Relaxed structures: InGaSe2

Biaxial strain was applied to InGaSe2 in the (001) plane. Positive strain is tensile. The atoms and the rest of the lattice relaxed, so that the only stress is the imposed one.

InGaSe2 (P4/mmm), +1.5% biaxial strain in the (001) plane, relaxed in PBEsol (GPAW):
{"group": "P4/mmm", "cell": {"a": 4.032, "c": 5.568}, "sites": [["Ga", "1d", 0.5, 0.5, 0.5], ["In", "1a", 0, 0, 0], ["Se", "1b", 0, 0, 0.5], ["Se", "1c", 0.5, 0.5, 0]]}

InGaSe2 (P4/mmm), +3% biaxial strain in the (001) plane, relaxed in PBEsol (GPAW):
{"group": "P4/mmm", "cell": {"a": 4.092, "c": 5.517}, "sites": [["Ga", "1d", 0.5, 0.5, 0.5], ["In", "1a", 0, 0, 0], ["Se", "1b", 0, 0, 0.5], ["Se", "1c", 0.5, 0.5, 0]]}

InGaSe2 (P4/mmm), +4.5% biaxial strain in the (001) plane, relaxed in PBEsol (GPAW):
{"group": "P4/mmm", "cell": {"a": 4.152, "c": 5.479}, "sites": [["Ga", "1d", 0.5, 0.5, 0.5], ["In", "1a", 0, 0, 0], ["Se", "1b", 0, 0, 0.5], ["Se", "1c", 0.5, 0.5, 0]]}

InGaSe2 (P4/mmm), +4.5% biaxial strain in the (001) plane, other dimensions held, relaxed in PBEsol (GPAW):
{"group": "P4/mmm", "cell": {"a": 4.152, "c": 5.663}, "sites": [["Ga", "1d", 0.5, 0.5, 0.5], ["In", "1a", 0, 0, 0], ["Se", "1b", 0, 0, 0.5], ["Se", "1c", 0.5, 0.5, 0]]}
